Relaxed structures: La2WO6

One point defect at a time was put into La2WO6: O vacancy (site 1 of 3); La vacancy; H interstitial. The perfect cell has 36 atoms. Its lattice was held, and the atoms relaxed.

A neutral O vacancy (site 1 of 3) in La2WO6 (P21/c), 36-atom cell, spin-polarized, relaxed in HSE06:
35
Lattice="5.6395 6.1028 -0.0144 -5.6395 6.1028 0.0144 -4.886 0 8.1317" pbc="T T T"
W -0.033 0.032 0.034
O 1.618 5.092 0.34
O -4.061 5.112 0.444
O 0.827 7.646 0.704
O 0.85 1.532 0.803
O -0.66 5.587 1.671
O -0.744 11.74 1.704
La 2.719 6.635 1.899
La -2.803 6.545 1.994
La 0.339 3.494 2.145
La 0.39 9.613 2.098
O -1.84 2.617 2.284
O -1.755 8.661 2.341
O -3.295 10.714 3.297
O -3.26 4.705 3.588
O -4.118 2.097 3.651
O -4.011 8.156 3.681
W -2.465 9.205 4.02
W -2.42 3.053 4.091
O -0.851 10.152 4.404
O -0.711 4.006 4.453
O -1.54 7.597 4.789
O -1.723 1.616 5.048
O -3.085 9.606 5.77
La -5.291 2.517 5.877
La -1.994 5.663 6.026
La -5.264 8.717 6.085
La -7.709 5.603 6.262
O -4.189 0.493 6.449
O -4.177 6.562 6.384
O -5.683 4.502 7.297
O -5.73 10.669 7.372
O -0.839 7.106 7.683
O -6.478 7.022 7.752
W -4.859 6.039 8.07

A neutral O vacancy (site 1 of 3) in La2WO6 (P21/c), 36-atom cell, spin-polarized, relaxed in PBEsol:
35
Lattice="5.5744 6.158 0.007 -5.5744 6.158 -0.007 -4.7997 0 7.8797" pbc="T T T"
W -0.032 0.032 0.045
O 1.655 5.167 0.305
O -3.967 5.19 0.429
O 0.808 7.759 0.613
O 0.86 1.584 0.719
O -0.581 5.703 1.724
O -0.708 11.912 1.757
La 2.673 6.723 1.87
La 0.37 3.555 2.036
La -2.751 6.627 1.965
La 0.394 9.733 2.003
O -1.846 2.716 2.123
O -1.753 8.788 2.174
O -3.245 10.839 3.231
O -4.068 2.137 3.519
O -3.194 4.763 3.54
O -4.004 8.258 3.565
W -2.356 3.073 3.947
W -2.422 9.277 3.896
O -0.659 4.016 4.331
O -0.782 10.21 4.277
O -1.521 7.63 4.579
O -1.68 1.611 4.883
La -5.221 2.505 5.721
O -3 9.644 5.68
La -1.953 5.673 5.836
La -5.176 8.761 5.934
La -7.602 5.618 6.026
O -4.148 6.573 6.092
O 1.416 6.586 6.163
O -5.598 4.499 7.141
O -5.626 10.721 7.225
O -6.431 7.045 7.528
O -0.849 7.144 7.468
W -4.78 6.094 7.815

A neutral O vacancy (site 1 of 3) in La2WO6 (P21/c), 36-atom cell, spin-polarized, relaxed in r2SCAN:
35
Lattice="5.6029 6.2063 -0.0076 -5.6029 6.2063 0.0076 -4.845 0 7.937" pbc="T T T"
W -0.033 0.035 0.05
O 1.662 5.225 0.301
O -3.988 5.251 0.441
O 0.809 7.816 0.589
O 0.857 1.603 0.674
O -0.561 5.762 1.73
O -6.289 5.83 1.78
La 2.686 6.777 1.889
La 0.346 3.575 2.034
La -2.75 6.677 1.989
La 0.382 9.805 1.996
O -1.865 2.734 2.163
O -1.793 8.878 2.191
O -3.258 10.927 3.293
O -4.105 2.159 3.543
O -3.222 4.796 3.572
O -4.027 8.338 3.592
W -2.445 9.352 3.923
W -2.395 3.107 3.996
O -0.8 10.272 4.3
O -0.68 4.042 4.362
O -1.551 7.686 4.586
O -1.714 1.626 4.905
O -3.004 9.7 5.716
La -5.251 2.522 5.769
La -1.982 5.718 5.864
La -5.205 8.836 5.988
La -7.672 5.67 6.066
O -4.209 6.607 6.137
O 1.372 6.605 6.19
O -5.63 4.534 7.221
O -5.657 10.796 7.325
O -0.867 7.182 7.519
O -6.473 7.084 7.586
W -4.821 6.139 7.865

A neutral La vacancy in La2WO6 (P21/c), 36-atom cell, spin-polarized, relaxed in HSE06:
35
Lattice="5.6395 6.1028 -0.0144 -5.6395 6.1028 0.0144 -4.886 0 8.1317" pbc="T T T"
W -0.168 12.03 0.022
O 1.672 5.218 0.188
O 0.905 1.578 0.3
O -4.177 5.098 0.623
O 0.754 7.741 0.745
O -0.46 6.046 1.716
La -2.797 6.809 1.755
O -0.772 11.869 1.759
La 2.556 6.448 2.073
O -1.87 2.552 2.245
O -1.801 8.856 2.35
La 0.403 9.733 2.391
O -3.211 4.686 3.471
O -3.974 2.042 3.672
O -3.935 8.106 3.728
O -3.037 10.895 3.75
W -2.231 2.985 3.913
W -2.491 9.134 4.101
O -6.356 3.961 4.555
O -0.861 4.016 4.586
O -1.577 1.506 4.829
O -1.477 7.596 4.764
O -3.312 3.733 5.504
O -3.054 9.466 5.907
La -2.107 5.707 6.007
La -5.261 8.621 6.035
La -5.272 2.462 6.061
La -7.683 5.541 6.072
O -4.308 6.529 6.392
O -4.151 0.372 6.51
O -5.81 10.56 7.396
O -5.827 4.413 7.488
O -6.524 6.97 7.683
O -0.86 7.016 7.654
W -4.917 5.854 8.064

A neutral La vacancy in La2WO6 (P21/c), 36-atom cell, spin-polarized, relaxed in PBEsol:
35
Lattice="5.5744 6.158 0.007 -5.5744 6.158 -0.007 -4.7997 0 7.8797" pbc="T T T"
O 0.942 1.505 0.102
W 5.406 6.029 0.091
O 1.697 5.222 0.201
O -4.063 5.152 0.535
O 0.745 7.755 0.71
La -2.798 6.885 1.714
O -6.269 5.842 1.827
O -0.395 6.17 1.764
La 2.523 6.552 2.035
O -1.908 2.598 2.103
O -1.797 8.964 2.197
La 0.43 9.755 2.229
O -3.141 4.746 3.288
O -3.969 2.086 3.59
O -3.924 8.208 3.612
O -3.014 11.013 3.658
W -2.201 3.025 3.81
W -2.451 9.241 3.97
O -6.255 3.995 4.391
O -0.783 4.031 4.448
O -1.444 7.666 4.596
O -1.565 1.515 4.694
O -3.249 3.795 5.373
La -1.982 5.733 5.807
O -2.99 9.536 5.8
La -5.188 2.509 5.888
La -7.601 5.569 5.922
La -5.177 8.677 5.898
O 1.37 6.467 6.142
O -4.203 6.556 6.132
O -5.693 10.67 7.2
O -5.751 4.464 7.312
O -6.427 7.029 7.445
O -0.894 7.071 7.527
W -4.784 5.919 7.804

A neutral La vacancy in La2WO6 (P21/c), 36-atom cell, spin-polarized, relaxed in r2SCAN:
35
Lattice="5.6029 6.2063 -0.0076 -5.6029 6.2063 0.0076 -4.845 0 7.937" pbc="T T T"
W 5.437 6.066 0.056
O 0.922 1.571 0.205
O 1.702 5.284 0.177
O -4.079 5.222 0.541
O 0.782 7.868 0.633
O -0.34 6.235 1.745
O -6.287 5.916 1.831
La -2.77 6.912 1.777
La 2.539 6.602 2.032
O -1.897 2.638 2.134
O -1.831 9.053 2.211
La 0.412 9.856 2.252
O -3.168 4.775 3.391
O -3.984 2.113 3.597
O -3.973 8.301 3.634
O -3.062 11.092 3.677
W -2.205 3.033 3.835
W -2.505 9.326 3.976
O -6.319 4.015 4.423
O -0.804 4.045 4.486
O -1.5 7.711 4.561
O -1.582 1.518 4.704
O -3.259 3.774 5.44
La -2.046 5.786 5.811
O -2.998 9.59 5.825
La -5.259 2.516 5.923
La -7.668 5.615 5.977
La -5.211 8.733 5.973
O -4.299 6.563 6.162
O 1.389 6.559 6.236
O -5.734 10.741 7.296
O -5.795 4.479 7.39
O -6.476 7.059 7.525
O -0.903 7.111 7.54
W -4.841 5.934 7.861

A neutral H interstitial in La2WO6 (P21/c), 36-atom cell, spin-polarized, relaxed in HSE06:
37
Lattice="5.6395 6.1028 -0.0144 -5.6395 6.1028 0.0144 -4.886 0 8.1317" pbc="T T T"
W 0.105 0.225 0.111
H -1.563 10.165 0.057
O 1.626 5.155 0.397
O -4.038 5.234 0.46
O 0.911 1.721 0.704
O 0.883 7.703 0.726
O -0.628 5.72 1.724
O -0.67 11.804 1.694
La 2.783 6.649 1.931
La -2.691 6.723 2.09
La 0.477 9.708 2.128
La 0.424 3.659 2.176
O -1.715 8.873 2.202
O -1.72 2.623 2.368
O 2.357 4.726 3.316
O -3.184 4.686 3.356
O -4.001 2.133 3.689
O -4.066 8.266 3.654
W -2.381 9.263 4.015
W -2.384 3.085 4.089
O -6.335 4.079 4.45
O -0.777 4.07 4.465
O -1.526 7.611 4.702
O -1.575 1.525 4.823
O -3.077 3.574 5.787
O -3.024 9.617 5.843
La -5.148 8.658 5.925
La -5.255 2.646 5.956
La -1.987 5.724 6.075
La -7.668 5.606 6.164
O 1.328 6.456 6.418
O -4.14 6.573 6.393
O -5.702 4.581 7.387
O -5.847 10.501 7.512
O -6.43 7.114 7.71
O -0.817 7.098 7.753
W -4.853 6.142 8.105

A neutral H interstitial in La2WO6 (P21/c), 36-atom cell, spin-polarized, relaxed in PBEsol:
37
Lattice="5.5744 6.158 0.007 -5.5744 6.158 -0.007 -4.7997 0 7.8797" pbc="T T T"
W 0.088 0.226 0.114
H -1.579 10.273 0.17
O 1.676 5.234 0.358
O -3.943 5.306 0.416
O 0.904 1.763 0.633
O 0.864 7.812 0.632
O -6.216 5.792 1.732
O -0.546 5.814 1.754
La 2.737 6.74 1.921
La -2.631 6.786 2.028
La 0.515 9.828 2.018
La 0.441 3.711 2.08
O -1.728 9.034 2.057
O -1.699 2.684 2.221
O -3.126 4.753 3.271
O -3.219 10.977 3.308
O -4.01 8.368 3.531
O -3.982 2.172 3.569
W -2.333 9.34 3.875
W -2.339 3.116 3.971
O -6.231 4.093 4.276
O -0.707 4.082 4.353
O -1.504 7.637 4.464
O -1.53 1.515 4.658
O -3.024 3.574 5.687
O -2.927 9.633 5.707
La -5.192 2.628 5.792
La -5.083 8.714 5.8
La -7.584 5.648 5.923
La -1.924 5.745 5.871
O -4.097 6.588 6.086
O 1.281 6.454 6.157
O -5.611 4.586 7.193
O -5.744 10.585 7.362
O -6.38 7.138 7.477
O -0.829 7.156 7.531
W -4.759 6.181 7.829

A neutral H interstitial in La2WO6 (P21/c), 36-atom cell, spin-polarized, relaxed in r2SCAN:
37
Lattice="5.6029 6.2063 -0.0076 -5.6029 6.2063 0.0076 -4.845 0 7.937" pbc="T T T"
W 0.097 0.24 0.12
H -1.597 10.356 0.149
O 1.675 5.289 0.351
O -3.979 5.361 0.428
O 0.906 1.78 0.606
O 0.856 7.871 0.599
O -6.222 5.867 1.756
O -0.527 5.883 1.764
La 2.751 6.783 1.937
La 0.501 9.9 2.018
La 0.425 3.74 2.083
La -2.63 6.849 2.072
O -1.749 9.117 2.075
O -1.742 2.724 2.24
O -3.138 4.788 3.324
O -3.249 11.063 3.344
O -4.004 2.202 3.596
O -4.052 8.449 3.564
W -2.357 9.412 3.903
W -2.361 3.138 4.001
O -6.265 4.111 4.316
O -0.733 4.099 4.38
O -1.519 7.693 4.496
O -1.564 1.528 4.656
O -3.031 3.583 5.722
La -5.231 2.659 5.844
O -2.937 9.689 5.758
La -1.955 5.795 5.903
La -5.104 8.788 5.854
La -7.651 5.68 5.953
O -4.163 6.615 6.134
O 1.255 6.497 6.203
O -5.649 4.617 7.289
O -5.79 10.663 7.431
O -6.429 7.171 7.532
O -0.841 7.198 7.588
W -4.808 6.23 7.883
